Relaxed structures: TaWS2Se2

One point defect at a time was put into a sheet of TaWS2Se2: S vacancy (next to 2 Ta and 1 W); Se vacancy (next to 1 Ta and 2 W). The perfect cell has 36 atoms. Its lattice was held, and the atoms relaxed.

A sheet of TaWS2Se2, relaxed in r2SCAN (our DFT code):
36
Lattice="5.7877 -10.0048 0 5.7877 10.0048 0 0 0 16.2799" pbc="T T F"
Se 3.873 -6.67 6.53
Se 3.873 -3.335 6.53
Se 3.873 0 6.53
Se 9.661 0 6.53
Se 3.873 3.335 6.53
Se 3.873 6.67 6.53
Se 6.735 -8.337 6.567
Se 6.735 -5.002 6.567
Se 6.735 -1.667 6.567
Se 6.735 1.667 6.567
Se 6.735 5.002 6.567
Se 6.735 8.337 6.567
W 5.765 -6.67 8.231
W 5.765 -3.335 8.231
W 5.765 0 8.231
W 11.553 0 8.231
W 5.765 3.335 8.231
W 5.765 6.67 8.231
Ta 2.924 -5.002 8.251
Ta 2.924 -1.667 8.251
Ta 8.712 -1.667 8.251
Ta 2.924 1.667 8.251
Ta 8.712 1.667 8.251
Ta 2.924 5.002 8.251
S 6.724 -8.337 9.716
S 6.724 -5.002 9.716
S 6.724 -1.667 9.716
S 6.724 1.667 9.716
S 6.724 5.002 9.716
S 6.724 8.337 9.716
S 3.882 -6.67 9.751
S 3.882 -3.335 9.751
S 3.882 0 9.751
S 9.67 0 9.751
S 3.882 3.335 9.751
S 3.882 6.67 9.751

A neutral S vacancy (next to 2 Ta and 1 W) in a sheet of TaWS2Se2, 36-atom cell, relaxed in r2SCAN (our DFT code):
35
Lattice="5.7877 -10.0048 0 5.7877 10.0048 0 0 0 16.2799" pbc="T T F"
Se 3.867 0 6.338
Se 3.863 -6.671 6.519
Se 3.863 6.671 6.519
Se 6.75 -8.317 6.575
Se 6.737 -5.027 6.594
Se 3.869 -3.323 6.552
Se 6.733 -1.64 6.563
Se 9.663 0 6.592
Se 6.733 1.64 6.563
Se 3.869 3.323 6.552
Se 6.737 5.027 6.594
Se 6.75 8.317 6.575
W 5.788 -3.315 8.228
Ta 2.995 -1.528 8.202
W 0.043 0 8.239
W 5.619 0 8.185
Ta 2.995 1.528 8.202
W 5.788 3.315 8.228
W 5.728 -6.676 8.255
Ta 2.94 -5.039 8.277
Ta 8.703 -1.725 8.279
Ta 8.703 1.725 8.279
Ta 2.94 5.039 8.277
W 5.728 6.676 8.255
S 6.717 -5.013 9.726
S 3.874 -3.242 9.712
S 1.011 -1.667 9.703
S 6.64 -1.585 9.699
S 9.677 0 9.74
S 6.64 1.585 9.699
S 1.011 1.667 9.703
S 3.874 3.242 9.712
S 6.717 5.013 9.726
S 3.879 -6.664 9.816
S 3.879 6.664 9.816

A neutral S vacancy (next to 2 Ta and 1 W) in a sheet of TaWS2Se2, 36-atom cell, relaxed in PBEsol (our DFT code):
35
Lattice="5.7167 -9.8816 0 5.7167 9.8816 0 0 0 16.2799" pbc="T T F"
Se 3.825 0 6.339
Se 3.817 -6.587 6.517
Se 3.819 -3.278 6.543
Se 3.819 3.278 6.543
Se 3.817 6.587 6.517
Se 6.669 -8.216 6.568
Se 6.654 -4.963 6.585
Se 6.653 -1.623 6.551
Se 9.545 0 6.582
Se 6.653 1.623 6.551
Se 6.654 4.963 6.585
Se 6.669 8.216 6.568
W 5.713 -3.275 8.23
Ta 2.95 -1.517 8.205
W 0.036 0 8.242
W 5.571 0 8.182
Ta 2.95 1.517 8.205
W 5.713 3.275 8.23
W 5.664 -6.594 8.257
Ta 2.897 -4.967 8.278
Ta 8.594 -1.698 8.281
Ta 8.594 1.698 8.281
Ta 2.897 4.967 8.278
W 5.664 6.594 8.257
S 6.633 -4.946 9.734
S 3.826 -3.201 9.72
S 1 -1.646 9.709
S 6.558 -1.567 9.704
S 9.561 0 9.747
S 1 1.646 9.709
S 6.558 1.567 9.704
S 3.826 3.201 9.72
S 6.633 4.946 9.734
S 3.834 -6.58 9.819
S 3.834 6.58 9.819

A neutral Se vacancy (next to 1 Ta and 2 W) in a sheet of TaWS2Se2, 36-atom cell, relaxed in r2SCAN (our DFT code):
35
Lattice="5.7877 -10.0048 0 5.7877 10.0048 0 0 0 16.2799" pbc="T T F"
Se 3.924 -6.692 6.549
Se 3.854 -3.301 6.537
Se 3.842 0.016 6.529
Se 9.711 0.022 6.549
Se 3.842 3.319 6.529
Se 3.854 6.636 6.537
Se 6.728 -5.003 6.557
Se 6.731 -1.656 6.551
Se 6.765 1.667 6.575
Se 6.731 4.991 6.551
Se 6.728 8.338 6.557
Ta 2.906 -4.974 8.238
W 5.769 -3.312 8.224
Ta 8.693 -1.696 8.238
W 5.772 -0.002 8.221
W 5.772 3.337 8.221
W 5.769 6.647 8.224
W 5.704 -6.489 8.305
Ta 8.654 -5.032 8.261
Ta 2.866 -1.638 8.261
Ta 3.112 1.667 8.321
Ta 8.756 1.667 8.275
W 5.704 9.824 8.305
S 6.728 -8.337 9.226
S 3.867 -3.302 9.74
S 6.724 -1.658 9.709
S 6.747 1.667 9.704
S 6.724 4.993 9.709
S 3.867 6.637 9.74
S 3.856 -6.613 9.8
S 6.706 -4.924 9.79
S 9.643 -0.057 9.8
S 3.931 -0.015 9.812
S 3.931 3.35 9.812
S 6.706 8.259 9.79

A neutral Se vacancy (next to 1 Ta and 2 W) in a sheet of TaWS2Se2, 36-atom cell, relaxed in PBEsol (CP2K):
35
Lattice="5.7262 -9.8983 0 5.7262 9.8983 0 0 0 16.2799" pbc="T T F"
Se 3.886 -6.624 6.531
Se 6.659 -4.964 6.542
Se 3.816 -3.272 6.514
Se 6.66 -1.645 6.528
Se 3.802 0.016 6.512
Se 9.613 0.025 6.531
Se 6.692 1.65 6.543
Se 3.802 3.283 6.512
Se 6.66 4.944 6.528
Se 3.816 6.572 6.514
Se 6.659 8.264 6.542
Ta 2.873 -4.93 8.237
W 5.704 -3.284 8.228
Ta 8.599 -1.669 8.237
W 5.718 0.002 8.222
W 5.718 3.298 8.222
W 5.704 6.583 8.228
W 5.646 -6.436 8.319
Ta 8.57 -4.976 8.263
Ta 2.844 -1.623 8.263
Ta 3.05 1.65 8.32
Ta 8.65 1.65 8.274
W 5.646 9.736 8.319
S 6.656 -8.249 9.31
S 6.652 -1.644 9.717
S 6.669 1.65 9.717
S 6.652 4.943 9.717
S 3.806 -6.549 9.813
S 6.642 -4.872 9.797
S 3.829 -3.276 9.752
S 9.533 -0.05 9.813
S 3.893 -0.014 9.814
S 3.893 3.313 9.814
S 3.829 6.575 9.752
S 6.642 8.172 9.797
